Relaxed structures: SnSe

In SnSe, one Sn atom in 16 was replaced by P, Cr or Ru. All runs used one cell of 32 atoms, in which the atoms and the lattice relaxed.

P substituting for Sn in SnSe (Fm-3m), 1 in 16, relaxed in r2SCAN:
{"group": "R3m", "cell": {"a": 17.038, "c": 10.577}, "sites": [["P", "3a", 0, 0, 0.0553], ["Se", "3a", 0, 0, 0.4897], ["Se", "9b", 0.0718, 0.1437, 0.1518], ["Se", "9b", 0.1673, 0.3347, 0.818], ["Se", "9b", 0.1767, 0.0884, 0.8208], ["Se", "18c", 0.0051, 0.2537, 0.4954], ["Sn", "9b", 0.0017, 0.5008, 0.0139], ["Sn", "9b", 0.0848, 0.1696, 0.6713], ["Sn", "9b", 0.1672, 0.0836, 0.3467], ["Sn", "18c", 0.0873, 0.4145, 0.6659]]}

P substituting for Sn in SnSe (Fm-3m), 1 in 16, relaxed in PBEsol:
{"group": "R3m", "cell": {"a": 16.814, "c": 10.308}, "sites": [["P", "3a", 0, 0, 0.0487], ["Se", "3a", 0, 0, 0.4992], ["Se", "9b", 0.0735, 0.147, 0.1517], ["Se", "9b", 0.1668, 0.3336, 0.8318], ["Se", "9b", 0.1727, 0.0863, 0.8244], ["Se", "18c", 0.0025, 0.2523, 0.4964], ["Sn", "9b", 0.0001, 0.5001, 0.0087], ["Sn", "9b", 0.0833, 0.1667, 0.6695], ["Sn", "9b", 0.1694, 0.0847, 0.3418], ["Sn", "18c", 0.0856, 0.4164, 0.6651]]}

Cr substituting for Sn in SnSe (Fm-3m), 1 in 16, spin-polarized, relaxed in r2SCAN:
{"group": "Im-3m", "cell": {"a": 11.965}, "sites": [["Cr", "2a", 0, 0, 0], ["Se", "8c", 0.25, 0.25, 0.25], ["Se", "12d", 0, 0.25, 0.5], ["Se", "12e", 0, 0, 0.2359], ["Sn", "6b", 0, 0, 0.5], ["Sn", "24h", 0, 0.2484, 0.2484]]}

Cr substituting for Sn in SnSe (Fm-3m), 1 in 16, spin-polarized, relaxed in PBEsol:
{"group": "Im-3m", "cell": {"a": 11.82}, "sites": [["Cr", "2a", 0, 0, 0], ["Se", "8c", 0.25, 0.25, 0.25], ["Se", "12d", 0, 0.25, 0.5], ["Se", "12e", 0, 0, 0.2315], ["Sn", "6b", 0, 0, 0.5], ["Sn", "24h", 0, 0.2484, 0.2484]]}

Ru substituting for Sn in SnSe (Fm-3m), 1 in 16, relaxed in r2SCAN:
{"group": "R3m", "cell": {"a": 17.005, "c": 10.41}, "sites": [["Ru", "3a", 0, 0, 0.0033], ["Se", "3a", 0, 0, 0.49], ["Se", "9b", 0.0683, 0.1366, 0.1425], ["Se", "9b", 0.1539, 0.077, 0.843], ["Se", "9b", 0.1671, 0.3342, 0.8231], ["Se", "18c", 0.0117, 0.2604, 0.4971], ["Sn", "9b", 0.085, 0.17, 0.67], ["Sn", "9b", 0.1574, 0.0787, 0.3244], ["Sn", "9b", 0.1736, 0.3472, 0.3592], ["Sn", "18c", 0.0845, 0.4152, 0.6711]]}

Ru substituting for Sn in SnSe (Fm-3m), 1 in 16, relaxed in PBEsol:
{"group": "R3m", "cell": {"a": 16.757, "c": 10.139}, "sites": [["Ru", "3a", 0, 0, 0.9962], ["Se", "3a", 0, 0, 0.4973], ["Se", "9b", 0.0693, 0.1386, 0.1378], ["Se", "9b", 0.1511, 0.0756, 0.847], ["Se", "9b", 0.1668, 0.3336, 0.8308], ["Se", "18c", 0.0042, 0.2526, 0.4988], ["Sn", "9b", 0.0838, 0.1676, 0.6667], ["Sn", "9b", 0.1637, 0.0818, 0.3287], ["Sn", "9b", 0.1731, 0.3461, 0.351], ["Sn", "18c", 0.0007, 0.2486, 0.0028]]}
